Relaxed structures from a DFT study of interstitial Si in Te (P3121)

They can include metastable forms and reference structures, such as a clean host or a free molecule. Learned potentials proposed many of the starting structures, and made any amorphous part.

A periodic cell (SiTe54), relaxed in HSE06:
55
Lattice="-13.4167 0 0 -6.7084 -11.6192 0 -6.7084 3.8731 11.8911" pbc="T T T"
Te -14.085 -8.832 0.044
Te -18.42 -8.713 0.022
Te -2.896 -4.872 0.024
Te -5.067 -1.018 0.033
Te -11.872 -4.95 0.061
Te -13.997 -1.044 0.073
Te -7.985 -7.457 1.806
Te -11.94 -0.313 1.806
Te -7.639 -0.108 1.944
Te -12.362 -7.799 2.026
Te -16.719 -7.659 2.018
Te -14.602 -3.872 2.03
Te -10.114 -3.906 2.041
Te -5.629 -3.849 1.957
Te -3.217 0.169 2.4
Te -19.703 -9.952 3.454
Te -9.6 -6.655 3.817
Te -9.396 0.909 3.915
Te -14.036 -6.775 4.004
Te -18.397 -6.578 3.965
Te -16.355 -2.942 3.994
Te -11.822 -2.903 4.01
Te -7.334 -2.879 3.96
Te -5.297 0.964 4.075
Si -15.109 0.823 4.454
Te -22.801 -8.834 5.843
Te -14.11 -8.832 6.029
Te -18.327 -8.684 5.994
Te -16.273 -4.982 6.027
Te -11.83 -4.944 6.029
Te -7.355 -4.927 5.973
Te -14.403 -1.092 5.982
Te -9.546 -1.06 5.979
Te -5.198 -1.091 6.042
Te -12.471 -0.002 7.809
Te -12.287 -7.843 7.983
Te -20.976 -7.732 8.041
Te -14.53 -3.959 7.995
Te -19.056 -3.885 7.964
Te -10.061 -3.884 7.974
Te -16.834 -0.045 8.014
Te -7.886 0.007 8.001
Te -16.694 -7.688 8.062
Te -14.072 1.057 9.825
Te -22.856 -6.846 9.877
Te -20.763 -2.884 9.922
Te -16.321 -2.921 9.86
Te -11.777 -2.838 9.909
Te -9.659 1.072 9.92
Te -18.561 -6.775 9.951
Te -13.874 -6.773 9.966
Te -18.577 0.965 9.955
Te -14.15 -0.965 11.846
Te -16.347 -4.937 11.872
Te -16.124 2.679 11.859
